Hexagonal Pd2Ga from first principles

This crystal was built from Ag2Ga (P-62m) by replacing Ag by Pd.

PBEsol: plane-wave DFT (VASP), gave the structure
PET-OMat-S: machine-learned potential, relaxed for itself

Computing times, on virtual CPUs of a shared server
Method | k-points | One run
PBEsol (VASP) | 5×5×11 | 2.4 min on 1 CPU
PET-OMat-S | n/a | under 1 s on 1 CPU
One run is the wall time to compute the 9-atom cell from scratch, at fixed geometry with those k-points, plus any analysis of its bands, orbitals and charges, which differs between methods.

The density of states is a broadened average over interpolated bands, and can be 20% or more from the value at the Fermi level itself.

The crystal is hexagonal, P-62m (No. 189), with a = 7.160 Å, c = 2.910 Å. Its sites are Ga 2c (1/3, 2/3, 0), 1b (0, 0, 1/2); Pd 3f (0, 0.2860, 0), 3g (0, 0.6212, 1/2).

Formation energy (eV/atom): PBEsol gives −0.607, PET-OMat-S gives −0.592
Volume per atom (Å³): PBEsol gives 14.35, PET-OMat-S gives 15.10
Bulk modulus (GPa): PET-OMat-S gives 143
Density of states at E_F (states/eV per atom): PBEsol gives 0.38

It has no band gap in PBEsol, and the states at the Fermi level are mainly Pd d.

At 0 K, PET-OMat-S finds no imaginary vibration in a supercell of 36 atoms.